Relaxed structures: BaTiO3

In BaTiO3, every O atom was replaced by S or Se. Each began in the structure of BaTiO3, and the atoms and the lattice relaxed within its symmetry.

BaTiO3 (Pm-3m), unstable to distortion according to a learned potential, relaxed in TM (VASP):
{"group": "Pm-3m", "cell": {"a": 4.0}, "sites": [["Ba", "1a", 0, 0, 0], ["O", "3c", 0, 0.5, 0.5], ["Ti", "1b", 0.5, 0.5, 0.5]]}

BaTiS3 (Pm-3m), unstable to distortion according to a learned potential, relaxed in r2SCAN (our DFT code):
{"group": "Pm-3m", "cell": {"a": 4.82}, "sites": [["Ba", "1a", 0, 0, 0], ["S", "3c", 0, 0.5, 0.5], ["Ti", "1b", 0.5, 0.5, 0.5]]}

BaTiS3 (Pm-3m), unstable to distortion according to a learned potential, relaxed in PBEsol (our DFT code):
{"group": "Pm-3m", "cell": {"a": 4.756}, "sites": [["Ba", "1a", 0, 0, 0], ["S", "3c", 0, 0.5, 0.5], ["Ti", "1b", 0.5, 0.5, 0.5]]}

BaTiS3 (Pm-3m), unstable to distortion according to a learned potential, relaxed in TM (VASP):
{"group": "Pm-3m", "cell": {"a": 4.794}, "sites": [["Ba", "1a", 0, 0, 0], ["S", "3c", 0, 0.5, 0.5], ["Ti", "1b", 0.5, 0.5, 0.5]]}

BaTiS3 (Pm-3m), unstable to distortion according to a learned potential, relaxed in HSE06 (VASP):
{"group": "Pm-3m", "cell": {"a": 4.794}, "sites": [["Ba", "1a", 0, 0, 0], ["S", "3c", 0, 0.5, 0.5], ["Ti", "1b", 0.5, 0.5, 0.5]]}

BaTiS3 (Pm-3m), unstable to distortion according to a learned potential, relaxed in HISS (our DFT code):
{"group": "Pm-3m", "cell": {"a": 4.783}, "sites": [["Ba", "1a", 0, 0, 0], ["S", "3c", 0, 0.5, 0.5], ["Ti", "1b", 0.5, 0.5, 0.5]]}

BaTiSe3 (Pm-3m), unstable to distortion according to a learned potential, relaxed in PBEsol (our DFT code):
{"group": "Pm-3m", "cell": {"a": 4.988}, "sites": [["Ba", "1a", 0, 0, 0], ["Se", "3c", 0, 0.5, 0.5], ["Ti", "1b", 0.5, 0.5, 0.5]]}

BaTiSe3 (Pm-3m), unstable to distortion according to a learned potential, relaxed in TM (VASP):
{"group": "Pm-3m", "cell": {"a": 5.024}, "sites": [["Ba", "1a", 0, 0, 0], ["Se", "3c", 0, 0.5, 0.5], ["Ti", "1b", 0.5, 0.5, 0.5]]}

BaTiSe3 (Pm-3m), unstable to distortion according to a learned potential, relaxed in HSE06 (VASP):
{"group": "Pm-3m", "cell": {"a": 5.029}, "sites": [["Ba", "1a", 0, 0, 0], ["Se", "3c", 0, 0.5, 0.5], ["Ti", "1b", 0.5, 0.5, 0.5]]}

BaTiSe3 (Pm-3m), unstable to distortion according to a learned potential, relaxed in HISS (our DFT code):
{"group": "Pm-3m", "cell": {"a": 5.019}, "sites": [["Ba", "1a", 0, 0, 0], ["Se", "3c", 0, 0.5, 0.5], ["Ti", "1b", 0.5, 0.5, 0.5]]}
